Relaxed structures: Zn3S2Se

In Zn3S2Se, one Zn atom in 18 (site 6 of 6) was replaced by Cd or In. All runs used one cell of 36 atoms, in which the atoms and the lattice relaxed.

Cd substituting for Zn (site 6 of 6) in Zn3S2Se (P3m1), 1 in 18, relaxed in r2SCAN (VASP):
{"group": "P31m", "cell": {"a": 6.733, "c": 19.174}, "sites": [["Cd", "1a", 0, 0, 0.159], ["S", "1a", 0, 0, 0.0281], ["S", "1a", 0, 0, 0.3745], ["S", "1a", 0, 0, 0.7132], ["S", "2b", "1/3", "2/3", 0.0369], ["S", "2b", "1/3", "2/3", 0.3778], ["S", "2b", "1/3", "2/3", 0.711], ["S", "3c", 0, 0.3358, 0.873], ["Se", "3c", 0, 0.3315, 0.5451], ["Se", "3c", 0, 0.3534, 0.211], ["Zn", "1a", 0, 0, 0.4961], ["Zn", "1a", 0, 0, 0.836], ["Zn", "2b", "1/3", "2/3", 0.159], ["Zn", "2b", "1/3", "2/3", 0.4992], ["Zn", "2b", "1/3", "2/3", 0.833], ["Zn", "3c", 0, 0.3309, 0.6732], ["Zn", "3c", 0, 0.3367, 0.3388], ["Zn", "3c", 0, 0.3373, 0.9953]]}

Cd substituting for Zn (site 6 of 6) in Zn3S2Se (P3m1), 1 in 18, relaxed in PBEsol (Quantum ESPRESSO):
{"group": "P31m", "cell": {"a": 6.685, "c": 19.054}, "sites": [["Cd", "1a", 0, 0, 0.159], ["S", "1a", 0, 0, 0.0283], ["S", "1a", 0, 0, 0.3747], ["S", "1a", 0, 0, 0.713], ["S", "2b", "1/3", "2/3", 0.0361], ["S", "2b", "1/3", "2/3", 0.3778], ["S", "2b", "1/3", "2/3", 0.7116], ["S", "3c", 0, 0.3353, 0.8728], ["Se", "3c", 0, 0.3317, 0.5457], ["Se", "3c", 0, 0.3537, 0.2108], ["Zn", "1a", 0, 0, 0.4966], ["Zn", "1a", 0, 0, 0.8355], ["Zn", "2b", "1/3", "2/3", 0.1578], ["Zn", "2b", "1/3", "2/3", 0.4993], ["Zn", "2b", "1/3", "2/3", 0.8336], ["Zn", "3c", 0, 0.3322, 0.6739], ["Zn", "3c", 0, 0.3363, 0.3387], ["Zn", "3c", 0, 0.3367, 0.995]]}

In substituting for Zn (site 6 of 6) in Zn3S2Se (P3m1), 1 in 18, spin-polarized, relaxed in r2SCAN (VASP):
{"group": "P31m", "cell": {"a": 6.731, "c": 19.338}, "sites": [["In", "1a", 0, 0, 0.155], ["S", "1a", 0, 0, 0.0171], ["S", "1a", 0, 0, 0.376], ["S", "1a", 0, 0, 0.7138], ["S", "2b", "1/3", "2/3", 0.0368], ["S", "2b", "1/3", "2/3", 0.3806], ["S", "2b", "1/3", "2/3", 0.7103], ["S", "3c", 0, 0.3388, 0.871], ["Se", "3c", 0, 0.3308, 0.5464], ["Se", "3c", 0, 0.3577, 0.2141], ["Zn", "1a", 0, 0, 0.4973], ["Zn", "1a", 0, 0, 0.8361], ["Zn", "2b", "1/3", "2/3", 0.1585], ["Zn", "2b", "1/3", "2/3", 0.5014], ["Zn", "2b", "1/3", "2/3", 0.8311], ["Zn", "3c", 0, 0.3303, 0.6736], ["Zn", "3c", 0, 0.3381, 0.3419], ["Zn", "3c", 0, 0.341, 0.9921]]}
